Relaxed structures: CsKO2

One point defect at a time was put into CsKO2: K vacancy; Cs vacancy. The perfect cell has 32 atoms. Its lattice was held, and the atoms relaxed.

A neutral K vacancy in CsKO2 (C2/c), 32-atom cell, spin-polarized, relaxed in r2SCAN (doubtful: the cell's symmetry or starting geometry may have kept it from a lower structure):
31
Lattice="-6.0731 0 -6.8098 1.1391 -7.3859 -6.8446 -1.1391 -7.3859 6.8446" pbc="T T T"
O -3.914 -6 -10.757
K -5.771 -10.462 -8.551
Cs -5.662 -6.638 -8.477
O -4.419 -8.746 -7.162
O -4.25 -2.521 -6.367
O -4.332 -9.974 -6.32
O -0.451 -6 -6.32
K -2.766 -8.215 -5.171
Cs -2.728 -11.993 -5.145
Cs 0.854 -8.219 -5.133
Cs -2.776 -4.607 -5.087
O -1.254 -9.907 -3.865
O -1.171 -2.588 -3.912
O -4.933 -6.086 -3.757
O -4.95 -12.24 -3.103
O -1.214 -8.668 -3.02
O -4.877 -4.843 -2.922
Cs -3.321 -10.323 -1.694
K -3.321 -6.579 -1.694
K 0.267 -3.076 -1.681
Cs -3.321 -2.7 -1.694
O -1.766 -4.843 -0.466
O -5.428 -8.668 -0.367
O -1.693 -12.24 -0.284
O -1.71 -6.086 0.369
K -0.285 -11.421 1.711
Cs -0.285 -8.086 1.711
K -0.285 -4.341 1.711
K -3.876 -8.215 1.784
O -2.223 -8.746 3.774
Cs -0.981 -6.638 5.09

A neutral K vacancy in CsKO2 (C2/c), 32-atom cell, spin-polarized, relaxed in PBEsol (doubtful: the cell's symmetry or starting geometry may have kept it from a lower structure):
31
Lattice="-6.0359 0 -6.7762 1.1041 -7.3131 -6.7859 -1.1041 -7.3131 6.7859" pbc="T T T"
O -3.899 -5.938 -10.678
K -5.754 -10.372 -8.497
Cs -5.616 -6.596 -8.431
O -4.392 -8.668 -7.127
O -4.298 -9.872 -6.282
O -0.481 -5.938 -6.277
O -4.231 -2.484 -6.322
K -2.742 -8.112 -5.156
Cs -2.723 -11.848 -5.096
Cs 0.828 -8.087 -5.089
Cs -2.761 -4.535 -5.073
O -1.185 -2.558 -3.887
O -1.253 -9.797 -3.847
O -4.9 -6.027 -3.755
O -4.913 -12.105 -3.074
O -1.213 -8.584 -2.995
O -4.83 -4.808 -2.914
Cs -3.294 -10.257 -1.692
K -3.294 -6.54 -1.692
K 0.27 -3.059 -1.672
Cs -3.294 -2.719 -1.692
O -1.758 -4.808 -0.469
O -5.375 -8.584 -0.388
O -1.675 -12.105 -0.309
O -1.688 -6.027 0.372
K -0.276 -11.33 1.696
Cs -0.276 -7.991 1.696
K -0.276 -4.28 1.696
K -3.846 -8.112 1.772
O -2.196 -8.668 3.744
Cs -0.972 -6.596 5.047

A neutral Cs vacancy in CsKO2 (C2/c), 32-atom cell, spin-polarized, relaxed in r2SCAN (doubtful: the cell's symmetry or starting geometry may have kept it from a lower structure):
31
Lattice="-6.0731 0 -6.8098 1.1391 -7.3859 -6.8446 -1.1391 -7.3859 6.8446" pbc="T T T"
O -3.594 -6.27 -10.83
K -5.262 -10.275 -8.748
Cs -5.72 -6.521 -8.586
K -2.182 -6.923 -8.538
O -4.139 -8.502 -7.177
O -4.285 -9.681 -6.369
O -4.331 -2.527 -6.439
O -0.771 -6.27 -6.247
Cs -2.698 -11.804 -5.318
Cs 0.854 -8.283 -5.133
K -2.646 -8.067 -5.027
Cs -2.805 -4.418 -4.914
O -1.218 -2.295 -3.863
O -1.172 -9.913 -3.793
O -4.905 -6.14 -3.758
O -4.65 -12.45 -3.126
O -1.092 -8.695 -2.93
O -4.98 -4.909 -2.927
Cs -3.321 -10.37 -1.694
K -3.321 -6.5 -1.694
K -0.241 -2.889 -1.484
O -5.55 -8.695 -0.458
O -1.663 -4.909 -0.461
O -1.993 -12.45 -0.262
O -1.738 -6.14 0.37
K -3.996 -8.067 1.639
K -0.285 -11.884 1.711
Cs -0.285 -8.156 1.711
K -0.285 -4.425 1.711
O -2.504 -8.502 3.789
Cs -0.922 -6.521 5.199

A neutral Cs vacancy in CsKO2 (C2/c), 32-atom cell, spin-polarized, relaxed in PBEsol (doubtful: the cell's symmetry or starting geometry may have kept it from a lower structure):
31
Lattice="-6.0359 0 -6.7762 1.1041 -7.3131 -6.7859 -1.1041 -7.3131 6.7859" pbc="T T T"
O -3.604 -6.205 -10.759
K -5.24 -10.182 -8.671
K -2.19 -6.896 -8.478
Cs -5.7 -6.491 -8.528
O -4.166 -8.403 -7.132
O -4.305 -2.488 -6.389
O -4.259 -9.592 -6.318
O -0.775 -6.205 -6.196
Cs -2.697 -11.65 -5.287
Cs 0.828 -8.175 -5.089
K -2.663 -7.97 -5.009
Cs -2.787 -4.336 -4.883
O -1.225 -2.279 -3.852
O -1.178 -9.801 -3.78
O -4.855 -6.076 -3.756
O -4.621 -12.341 -3.102
O -1.104 -8.614 -2.908
O -4.937 -4.869 -2.921
Cs -3.294 -10.312 -1.692
K -3.294 -6.443 -1.692
K -0.244 -2.869 -1.498
O -5.484 -8.614 -0.475
O -1.651 -4.869 -0.462
O -1.967 -12.341 -0.281
O -1.733 -6.076 0.373
K -3.925 -7.97 1.625
K -0.276 -11.743 1.696
Cs -0.276 -8.068 1.696
K -0.276 -4.384 1.696
O -2.422 -8.403 3.749
Cs -0.888 -6.491 5.145
